Relaxed structures: Fe5Co

In Fe5Co, one Co atom in 4 was replaced by Ni or Cu. All runs used one cell of 24 atoms, in which the atoms and the lattice relaxed.

Fe5Co (P4/mmm), spin-polarized, relaxed in PBEsol (Quantum ESPRESSO):
{"group": "P4/mmm", "cell": {"a": 2.796, "c": 8.44}, "sites": [["Co", "1d", 0.5, 0.5, 0.5], ["Fe", "1a", 0, 0, 0], ["Fe", "2g", 0, 0, 0.3343], ["Fe", "2h", 0.5, 0.5, 0.1658]]}

Ni substituting for Co in Fe5Co (P4/mmm), 1 in 4, spin-polarized, relaxed in PBEsol (Quantum ESPRESSO):
{"group": "I4/mmm", "cell": {"a": 5.595, "c": 16.904}, "sites": [["Co", "2a", 0, 0, 0], ["Co", "4c", 0, 0.5, 0], ["Fe", "4e", 0, 0, 0.1676], ["Fe", "4e", 0, 0, 0.3335], ["Fe", "8f", 0.25, 0.25, 0.25], ["Fe", "8g", 0, 0.5, 0.1671], ["Fe", "16m", 0.2487, 0.2487, 0.0833], ["Ni", "2b", 0, 0, 0.5]]}

Cu substituting for Co in Fe5Co (P4/mmm), 1 in 4, spin-polarized, relaxed in PBEsol (Quantum ESPRESSO):
{"group": "I4/mmm", "cell": {"a": 5.6, "c": 16.842}, "sites": [["Co", "2a", 0, 0, 0], ["Co", "4c", 0, 0.5, 0], ["Cu", "2b", 0, 0, 0.5], ["Fe", "4e", 0, 0, 0.168], ["Fe", "4e", 0, 0, 0.3336], ["Fe", "8f", 0.25, 0.25, 0.25], ["Fe", "8g", 0, 0.5, 0.1672], ["Fe", "16m", 0.2485, 0.2485, 0.0835]]}
